Relaxed structures: Al2GeI2

In a sheet of Al2GeI2, one Ge atom in 7 was replaced by P, As or Sb. All runs used one cell of 35 atoms, in which the atoms and the in-plane lattice relaxed.

A sheet of Al2GeI2, relaxed in PBE (GPAW):
35
Lattice="-7.8496 6.798 0 -1.9624 -10.197 0 0 0 19.3226" pbc="T T F"
I -5.887 -5.665 6.382
I -1.962 -5.665 6.382
I -7.85 -2.266 6.382
I -3.925 -2.266 6.382
I -5.887 1.133 6.382
I -1.962 1.133 6.382
I -7.85 4.532 6.382
Al -1.962 -7.931 8.271
Al -7.85 -4.532 8.271
Al -3.925 -4.532 8.271
Al -5.887 -1.133 8.271
Al -1.962 -1.133 8.271
Al -7.85 2.266 8.271
Al -3.925 2.266 8.271
Ge -3.925 -6.798 9.661
Ge -5.887 -3.399 9.661
Ge -1.962 -3.399 9.661
Ge -7.85 0 9.661
Ge -3.925 0 9.661
Ge 0 0 9.661
Ge -5.887 3.399 9.661
Al -5.887 -5.665 11.051
Al -1.962 -5.665 11.051
Al -7.85 -2.266 11.051
Al -3.925 -2.266 11.051
Al -5.887 1.133 11.051
Al -1.962 1.133 11.051
Al -7.85 4.532 11.051
I -1.962 -7.931 12.94
I -7.85 -4.532 12.94
I -3.925 -4.532 12.94
I -5.887 -1.133 12.94
I -1.962 -1.133 12.94
I -7.85 2.266 12.94
I -3.925 2.266 12.94

P substituting for Ge in a sheet of Al2GeI2, 1 in 7, relaxed in PBE (GPAW):
35
Lattice="-7.844 6.7931 0 -1.961 -10.1897 0 0 0 19.3226" pbc="T T F"
I -5.881 -5.676 6.345
I -1.949 -5.652 6.345
I -3.936 -2.258 6.345
I -5.883 1.132 6.321
I -7.88 -2.28 6.492
I -1.929 1.109 6.492
I -7.84 4.568 6.492
Al -3.922 -4.529 8.137
Al -5.821 -1.124 8.241
Al -7.868 2.206 8.241
Al -3.96 2.314 8.241
Al -1.929 -7.976 8.398
Al -7.903 -4.531 8.398
Al -1.933 -1.08 8.398
Ge -3.893 -6.741 9.645
Ge -5.852 -3.448 9.645
Ge -2.021 -3.397 9.645
Ge -7.784 0.001 9.678
P 0 0 9.661
Ge -3.953 0.052 9.678
Ge -5.912 3.344 9.678
Al -7.872 -2.317 10.924
Al -1.902 1.134 10.924
Al -7.876 4.579 10.924
Al -5.845 -5.711 11.082
Al -1.937 -5.603 11.082
Al -3.984 -2.273 11.082
Al -5.883 1.132 11.185
I -1.965 -7.965 12.831
I -7.876 -4.505 12.831
I -1.925 -1.116 12.831
I -3.922 -4.529 13.001
I -5.869 -1.138 12.977
I -7.856 2.255 12.977
I -3.924 2.279 12.977

As substituting for Ge in a sheet of Al2GeI2, 1 in 7, relaxed in PBE (GPAW):
35
Lattice="-7.8638 6.8102 0 -1.9659 -10.2153 0 0 0 19.3226" pbc="T T F"
I -5.898 -5.679 6.365
I -1.963 -5.673 6.365
I -7.888 -2.278 6.443
I -3.935 -2.268 6.365
I -5.898 1.135 6.354
I -1.947 1.118 6.443
I -7.858 4.565 6.443
Al -3.932 -4.54 8.231
Al -1.951 -7.924 8.31
Al -7.853 -4.563 8.31
Al -5.875 -1.122 8.264
Al -1.991 -1.133 8.31
Al -7.864 2.244 8.264
Al -3.955 2.283 8.264
Ge -3.924 -6.793 9.651
Ge -5.887 -3.421 9.651
Ge -1.985 -3.406 9.651
Ge -7.845 0.001 9.672
Ge -3.943 0.016 9.672
As 0 0 9.661
Ge -5.906 3.388 9.672
Al -7.838 -2.272 11.012
Al -1.977 1.158 11.012
Al -7.878 4.519 11.012
Al -5.875 -5.688 11.058
Al -1.966 -5.649 11.058
Al -3.955 -2.283 11.058
Al -5.898 1.135 11.091
I -1.971 -7.97 12.879
I -7.883 -4.523 12.879
I -1.942 -1.127 12.879
I -3.932 -4.54 12.968
I -5.894 -1.137 12.957
I -7.867 2.268 12.957
I -3.932 2.274 12.957

Sb substituting for Ge in a sheet of Al2GeI2, 1 in 7, relaxed in PBE (GPAW):
35
Lattice="-7.9081 6.8486 0 -1.977 -10.2729 0 0 0 19.3226" pbc="T T F"
I -5.915 -5.724 6.369
I -1.97 -5.685 6.369
I -7.913 -2.281 6.352
I -3.977 -2.289 6.369
I -5.931 1.141 6.44
I -1.977 1.137 6.352
I -7.904 4.569 6.352
Al -1.993 -7.863 8.128
Al -7.79 -4.615 8.128
Al -2.079 -1.219 8.128
Al -5.942 -1.12 8.321
Al -7.884 2.281 8.321
Al -3.967 2.263 8.321
Al -3.954 -4.566 8.476
Ge -3.947 -6.92 9.658
Ge -5.997 -3.395 9.658
Ge -1.919 -3.382 9.658
Ge -7.966 -0.042 9.665
Ge -3.889 -0.03 9.665
Sb 0 0 9.661
Ge -5.938 3.496 9.665
Al -5.931 1.141 10.847
Al -5.918 -5.687 11.002
Al -2.001 -5.706 11.002
Al -3.944 -2.304 11.002
Al -7.806 -2.205 11.194
Al -2.095 1.191 11.194
Al -7.892 4.439 11.194
I -3.954 -4.566 12.883
I -1.981 -7.993 12.971
I -7.909 -4.561 12.971
I -5.908 -1.136 12.953
I -1.972 -1.143 12.971
I -7.915 2.26 12.953
I -3.97 2.3 12.953
